Relaxed structures: Cd2Hg2SSe3

In Cd2Hg2SSe3, one S atom in 4 was replaced by Br or Te. All runs used one cell of 32 atoms, in which the atoms and the lattice relaxed.

Cd2Hg2SSe3 (Pm), relaxed in r2SCAN (our DFT code):
{"group": "Pm", "cell": {"a": 7.034, "b": 4.31, "c": 7.468, "beta": 90.02}, "sites": [["Cd", "1a", 0.4925, 0, 0.8417], ["Cd", "1b", 0.4934, 0.5, 0.3249], ["Hg", "1a", 0.017, 0, 0.1678], ["Hg", "1b", 0.996, 0.5, 0.6656], ["S", "1a", 0.3822, 0, 0.1683], ["Se", "1a", 0.8716, 0, 0.8378], ["Se", "1b", 0.3773, 0.5, 0.6648], ["Se", "1b", 0.8735, 0.5, 0.3291]]}

Cd2Hg2SSe3 (Pm), relaxed in HSEsol (our DFT code):
{"group": "Pm", "cell": {"a": 6.946, "b": 4.258, "c": 7.38, "beta": 90.02}, "sites": [["Cd", "1a", 0.4929, 0, 0.8419], ["Cd", "1b", 0.4937, 0.5, 0.3248], ["Hg", "1a", 0.016, 0, 0.1677], ["Hg", "1b", 0.9965, 0.5, 0.6657], ["S", "1a", 0.3808, 0, 0.1683], ["Se", "1a", 0.8724, 0, 0.8375], ["Se", "1b", 0.3767, 0.5, 0.6648], ["Se", "1b", 0.8743, 0.5, 0.3293]]}

Cd2Hg2SSe3 (Pm), relaxed in HSE06 (our DFT code):
{"group": "Pm", "cell": {"a": 7.034, "b": 4.313, "c": 7.474, "beta": 90.02}, "sites": [["Cd", "1a", 0.493, 0, 0.8419], ["Cd", "1b", 0.4937, 0.5, 0.3248], ["Hg", "1a", 0.0154, 0, 0.1676], ["Hg", "1b", 0.9966, 0.5, 0.6658], ["S", "1a", 0.3806, 0, 0.1681], ["Se", "1a", 0.8727, 0, 0.8374], ["Se", "1b", 0.3768, 0.5, 0.665], ["Se", "1b", 0.8745, 0.5, 0.3295]]}

Cd2Hg2SSe3 (Pm), relaxed in LDA (CP2K):
{"group": "Pm", "cell": {"a": 6.939, "b": 4.238, "c": 7.348, "beta": 90.02}, "sites": [["Cd", "1a", 0.4937, 0, 0.8412], ["Cd", "1b", 0.4949, 0.5, 0.3257], ["Hg", "1a", 0.0174, 0, 0.1677], ["Hg", "1b", 0.9958, 0.5, 0.6653], ["S", "1a", 0.3809, 0, 0.1683], ["Se", "1a", 0.8715, 0, 0.838], ["Se", "1b", 0.3756, 0.5, 0.6648], ["Se", "1b", 0.8736, 0.5, 0.3288]]}

Br substituting for S in Cd2Hg2SSe3 (Pm), 1 in 4, relaxed in r2SCAN (our DFT code):
32
Lattice="-7.0966 0 -7.5392 7.093 0 -7.5357 -7.0948 -8.7208 -0.0017" pbc="T T T"
S -4.384 -4.342 -13.822
Hg -0.568 0 -13.799
Se -0.924 -2.259 -12.559
Cd -3.619 -2.183 -12.63
Cd -3.471 -6.312 -12.494
Se -4.414 -2.211 -10.068
Hg -7.124 -6.561 -10.046
Se -4.42 -6.53 -10.038
Hg -0.03 -2.16 -10.044
Se 2.674 -2.191 -10.036
Cd -3.495 0 -8.977
Se -7.996 -4.376 -8.773
Se -0.901 -4.345 -8.771
Cd 3.512 0 -8.759
Cd -3.566 -4.364 -8.721
Se -0.868 0 -8.742
Hg -6.973 -4.374 -6.32
S -4.383 -4.378 -6.285
Hg 0.122 -4.347 -6.318
Br -4.355 0 -6.264
S 2.743 0 -6.283
Hg 0.142 0 -6.245
Se -7.936 -6.534 -5.053
Cd -3.617 -6.538 -5.093
Se -0.842 -2.186 -5.051
Se -0.922 -6.462 -5.022
Cd -3.469 -2.409 -4.957
Hg -7.114 -6.494 -2.51
Se -4.412 -6.51 -2.531
Hg -0.02 -2.227 -2.508
Se -0.905 0 -1.313
Cd -3.565 -4.357 -1.184

Br substituting for S in Cd2Hg2SSe3 (Pm), 1 in 4, relaxed in PBEsol (our DFT code):
32
Lattice="-7.037 0 -7.4716 7.0341 0 -7.4689 -7.0355 -8.6414 -0.0013" pbc="T T T"
S -4.352 -4.299 -13.7
Hg -0.52 0 -13.677
Cd -3.583 -2.16 -12.521
Cd -3.448 -6.258 -12.389
Se -0.913 -2.24 -12.446
Hg -7.062 -6.498 -9.954
Se -4.379 -2.194 -9.981
Hg -0.026 -2.144 -9.953
Se -4.386 -6.474 -9.948
Se 2.649 -2.168 -9.947
Cd -3.471 0 -8.89
Se -7.929 -4.334 -8.692
Se -0.893 -4.307 -8.691
Se -0.862 0 -8.665
Cd 3.484 0 -8.673
Cd -3.537 -4.327 -8.643
Hg -6.912 -4.335 -6.259
Hg 0.123 -4.306 -6.258
S -4.351 -4.342 -6.23
Br -4.339 0 -6.209
Hg 0.14 0 -6.194
S 2.711 0 -6.225
Cd -3.582 -6.481 -5.051
Se -7.872 -6.477 -5.008
Se -0.911 -6.402 -4.975
Se -0.836 -2.165 -5.006
Cd -3.446 -2.384 -4.919
Hg -7.05 -6.437 -2.488
Se -4.377 -6.447 -2.511
Hg -0.015 -2.205 -2.487
Se -0.897 0 -1.302
Cd -3.535 -4.315 -1.173

Br substituting for S in Cd2Hg2SSe3 (Pm), 1 in 4, relaxed in HSE06 (our DFT code):
32
Lattice="-7.1235 0 -7.5409 7.1164 0 -7.5342 -7.1199 -8.7203 -0.0034" pbc="T T T"
S -4.419 -4.345 -13.819
Hg -0.565 0 -13.813
Cd -3.64 -2.179 -12.634
Se -0.94 -2.245 -12.56
Cd -3.469 -6.297 -12.487
Hg -7.137 -6.554 -10.055
Se -4.442 -2.209 -10.066
Hg -0.017 -2.166 -10.052
Se -4.439 -6.523 -10.036
Se 2.68 -2.197 -10.033
Cd -3.495 0 -8.988
Se -8.022 -4.377 -8.775
Se -0.902 -4.343 -8.772
Se -0.866 0 -8.763
Cd 3.514 0 -8.754
Cd -3.572 -4.358 -8.714
Hg -7.008 -4.357 -6.319
S -4.415 -4.376 -6.281
Hg 0.112 -4.363 -6.316
Br -4.344 0 -6.263
Hg 0.11 0 -6.262
S 2.722 0 -6.283
Cd -3.637 -6.541 -5.096
Se -7.958 -6.524 -5.049
Se -0.936 -6.475 -5.023
Se -0.838 -2.196 -5.046
Cd -3.466 -2.423 -4.949
Hg -7.131 -6.494 -2.508
Se -4.438 -6.511 -2.528
Hg -0.011 -2.226 -2.505
Se -0.921 0 -1.318
Cd -3.568 -4.362 -1.176

Br substituting for S in Cd2Hg2SSe3 (Pm), 1 in 4, relaxed in LDA (CP2K):
32
Lattice="-6.9926 0 -7.4088 6.9885 0 -7.405 -6.9905 -8.5709 -0.0019" pbc="T T T"
S -4.333 -4.263 -13.585
Hg -0.449 0 -13.566
Cd -3.544 -2.143 -12.408
Cd -3.436 -6.219 -12.282
Se -0.898 -2.219 -12.339
Hg -7.023 -6.449 -9.864
Se -4.372 -6.426 -9.86
Se -4.363 -2.179 -9.898
Hg -0.033 -2.122 -9.862
Se 2.618 -2.145 -9.858
Cd -3.461 0 -8.813
Se -7.879 -4.299 -8.617
Cd -3.51 -4.293 -8.579
Se -0.888 -4.272 -8.615
Se -0.87 0 -8.579
Cd 3.481 0 -8.605
Hg -6.866 -4.302 -6.2
S -4.33 -4.308 -6.179
Hg 0.124 -4.269 -6.198
Br -4.36 0 -6.154
S 2.697 0 -6.172
Hg 0.158 0 -6.14
Se -7.832 -6.429 -4.974
Cd -3.542 -6.428 -5.001
Se -0.841 -2.142 -4.973
Se -0.896 -6.352 -4.933
Cd -3.434 -2.352 -4.875
Hg -7.01 -6.38 -2.48
Se -4.361 -6.392 -2.491
Hg -0.019 -2.191 -2.478
Se -0.878 0 -1.296
Cd -3.507 -4.278 -1.172

Te substituting for S in Cd2Hg2SSe3 (Pm), 1 in 4, relaxed in r2SCAN (our DFT code):
32
Lattice="-7.08 0 -7.5172 7.0795 0 -7.5168 -7.0797 -8.6795 -0.0002" pbc="T T T"
S -4.382 -4.318 -13.772
Hg -0.047 0 -13.761
Se -0.976 -2.195 -12.551
Cd -3.66 -2.141 -12.634
Cd -3.476 -6.327 -12.468
Hg -7.081 -6.473 -10.078
Se -4.404 -2.193 -10.075
Hg -0.001 -2.206 -10.078
Se -4.402 -6.454 -9.98
Se 2.678 -2.226 -9.98
Cd -3.484 0 -8.917
Se -0.826 0 -8.806
Se -7.972 -4.341 -8.737
Cd -3.561 -4.297 -8.674
Se -0.892 -4.339 -8.737
Cd 3.417 0 -8.723
S -4.381 -4.362 -6.255
Hg 0.126 -4.389 -6.268
Hg -6.953 -4.29 -6.268
Hg -0.003 0 -6.264
S 2.631 0 -6.281
Te -4.349 0 -6.242
Cd -3.66 -6.539 -5.117
Se -7.897 -6.468 -5.012
Se -0.976 -6.485 -5.034
Cd -3.476 -2.353 -4.951
Se -0.817 -2.211 -5.012
Se -4.404 -6.486 -2.558
Hg -7.086 -6.536 -2.46
Hg -0.006 -2.144 -2.46
Cd -3.561 -4.382 -1.157
Se -0.987 0 -1.239

Te substituting for S in Cd2Hg2SSe3 (Pm), 1 in 4, relaxed in PBEsol (our DFT code):
32
Lattice="-7.0217 0 -7.4538 7.0211 0 -7.4533 -7.0214 -8.6059 -0.0003" pbc="T T T"
S -4.349 -4.28 -13.655
Hg -0.057 0 -13.65
Cd -3.621 -2.125 -12.527
Cd -3.452 -6.274 -12.368
Se -0.962 -2.176 -12.445
Hg -7.024 -6.422 -9.987
Se -4.37 -2.176 -9.99
Hg -0.003 -2.183 -9.986
Se -4.368 -6.401 -9.897
Se 2.653 -2.205 -9.897
Cd -3.46 0 -8.838
Se -7.905 -4.304 -8.662
Se -0.884 -4.302 -8.662
Se -0.823 0 -8.727
Cd -3.531 -4.263 -8.599
Cd 3.396 0 -8.648
Hg -6.897 -4.26 -6.213
S -4.349 -4.326 -6.202
Hg 0.124 -4.346 -6.213
Te -4.317 0 -6.188
Hg 0.011 0 -6.211
S 2.61 0 -6.227
Cd -3.621 -6.481 -5.074
Se -7.835 -6.416 -4.972
Se -0.962 -6.429 -4.991
Se -0.814 -2.19 -4.971
Cd -3.451 -2.332 -4.914
Se -4.37 -6.43 -2.536
Hg -7.028 -6.474 -2.445
Hg -0.007 -2.132 -2.445
Se -0.973 0 -1.233
Cd -3.531 -4.342 -1.145

Te substituting for S in Cd2Hg2SSe3 (Pm), 1 in 4, relaxed in HSEsol (our DFT code):
32
Lattice="-6.991 0 -7.4258 6.991 0 -7.4258 -6.991 -8.574 0" pbc="T T T"
S -4.337 -4.265 -13.605
Hg -0.063 0 -13.6
Cd -3.602 -2.119 -12.478
Se -0.951 -2.169 -12.396
Cd -3.437 -6.253 -12.323
Se -4.354 -2.167 -9.951
Hg -6.992 -6.4 -9.946
Se -4.352 -6.378 -9.861
Hg -0.001 -2.174 -9.946
Se 2.639 -2.196 -9.861
Cd -3.444 0 -8.802
Se -0.816 0 -8.692
Se -7.867 -4.288 -8.631
Se -0.876 -4.286 -8.631
Cd -3.515 -4.248 -8.569
Cd 3.386 0 -8.619
S -4.337 -4.309 -6.18
Hg 0.117 -4.327 -6.189
Hg -6.874 -4.247 -6.189
Te -4.308 0 -6.166
Hg 0.017 0 -6.189
S 2.601 0 -6.204
Cd -3.602 -6.455 -5.052
Se -7.799 -6.396 -4.953
Se -0.951 -6.405 -4.97
Se -0.808 -2.178 -4.953
Cd -3.437 -2.321 -4.897
Se -4.354 -6.407 -2.526
Hg -6.996 -6.449 -2.437
Hg -0.005 -2.125 -2.437
Se -0.962 0 -1.232
Cd -3.515 -4.326 -1.143

Te substituting for S in Cd2Hg2SSe3 (Pm), 1 in 4, relaxed in HSE06 (our DFT code):
32
Lattice="-7.0795 0 -7.5218 7.0794 0 -7.5217 -7.0794 -8.6846 0" pbc="T T T"
S -4.394 -4.317 -13.782
Hg -0.06 0 -13.777
Se -0.958 -2.196 -12.554
Cd -3.644 -2.148 -12.637
Cd -3.486 -6.334 -12.484
Hg -7.08 -6.483 -10.071
Se -4.408 -2.195 -10.079
Hg -0.001 -2.202 -10.071
Se -4.407 -6.463 -9.989
Se 2.672 -2.222 -9.989
Cd -3.49 0 -8.916
Se -0.828 0 -8.804
Se -7.966 -4.342 -8.743
Cd -3.561 -4.306 -8.68
Se -0.887 -4.343 -8.743
Cd 3.434 0 -8.729
S -4.394 -4.367 -6.26
Hg 0.112 -4.379 -6.269
Hg -6.967 -4.306 -6.269
Hg 0.018 0 -6.27
S 2.637 0 -6.283
Te -4.364 0 -6.247
Cd -3.644 -6.537 -5.115
Se -7.901 -6.481 -5.017
Se -0.958 -6.489 -5.033
Cd -3.486 -2.351 -4.962
Se -0.821 -2.204 -5.017
Se -4.408 -6.49 -2.557
Hg -7.084 -6.531 -2.471
Hg -0.004 -2.153 -2.471
Cd -3.561 -4.378 -1.159
Se -0.969 0 -1.249

Te substituting for S in Cd2Hg2SSe3 (Pm), 1 in 4, relaxed in LDA (CP2K):
32
Lattice="-6.9823 0 -7.3932 6.9819 0 -7.3928 -6.9821 -8.5361 -0.0002" pbc="T T T"
S -4.328 -4.251 -13.545
Hg -0.083 0 -13.537
Cd -3.593 -2.111 -12.418
Cd -3.424 -6.234 -12.263
Se -0.958 -2.165 -12.342
Hg -6.985 -6.372 -9.904
Se -4.353 -2.156 -9.907
Hg -0.003 -2.164 -9.903
Se -4.352 -6.347 -9.817
Se 2.63 -2.189 -9.817
Cd -3.434 0 -8.764
Se -0.818 0 -8.652
Se -7.86 -4.27 -8.591
Se -0.878 -4.266 -8.59
Cd 3.385 0 -8.589
Cd -3.502 -4.227 -8.536
S -4.328 -4.285 -6.152
Hg 0.128 -4.309 -6.163
Hg -6.854 -4.227 -6.163
Hg 0.023 0 -6.16
S 2.595 0 -6.178
Te -4.312 0 -6.14
Cd -3.593 -6.425 -5.025
Se -7.789 -6.365 -4.933
Se -0.958 -6.371 -4.949
Cd -3.424 -2.302 -4.87
Se -0.807 -2.171 -4.933
Se -4.353 -6.38 -2.514
Hg -6.989 -6.419 -2.427
Hg -0.007 -2.117 -2.427
Se -0.968 0 -1.228
Cd -3.502 -4.309 -1.143
